Crystal record: SnCoGeO4 (Pm)

The starting structure is that of PbAl2O4 (Ama2), with Al replaced by equal parts of Co and Sn and Pb replaced by Ge in one ordered arrangement.

The geometry is from PBE (GPAW, 800 eV cutoff) under symmetry constraints. Single-point runs followed with the hybrid HSEsol (VASP) and PBEsol+U (VASP; U = 3.32 eV on Co d).

Computing times, on virtual CPUs of a shared server
Method | k-points | One run
PBE (GPAW) | 5×3×5 | 4.3 min on 8 CPUs
PBEsol+U (VASP) | 5×3×5 | not given
r2SCAN+rVV10 (VASP) | 5×3×5 | not given
HSEsol (VASP) | 3×2×3 | not given
One run is the wall time to compute the 14-atom cell from scratch, at fixed geometry with those k-points, plus any analysis of its bands, orbitals and charges, which differs between methods.

The HSEsol k-mesh misses a band edge, which was reached by a step of 0.11 eV along the PBE bands. The spins were started parallel, and another order may lie lower.

{"space_group": "Pm (No. 6)", "abc_angstrom": [5.42, 8.309, 5.839], "angles": [90, 114.96, 90], "sites": [["O", "1a", 0.5413, 0, 0.5806], ["O", "1b", 0.8624, 0.5, 0.3386], ["O", "2c", 0.6294, 0.1972, 0.0011], ["O", "2c", 0.9866, 0.1785, 0.6352], ["O", "2c", 0.3545, 0.3288, 0.3956], ["Co", "2c", 0.3602, 0.1827, 0.6695], ["Ge", "1a", 0.9108, 0, 0.8321], ["Ge", "1b", 0.1239, 0.5, 0.1801], ["Sn", "2c", 0.6851, 0.2739, 0.3329]]}

At 0 K, the machine-learned potential PET-OMat-S finds it unstable, with imaginary vibration at the zone centre (down to 83i cm⁻¹).

Method | Band gap (eV) | Formation energy (eV/atom) | Spin moment per atom (μB) | Volume per atom (Å³)
PBE | 0.28 | −1.043 | 0.43 | 17.03
HSEsol | 2.28 | n/a | 0.43 | n/a
PBEsol+U | 1.24 | n/a | 0.43 | n/a

The PBE gap is so narrow that the bands may be crossed or inverted.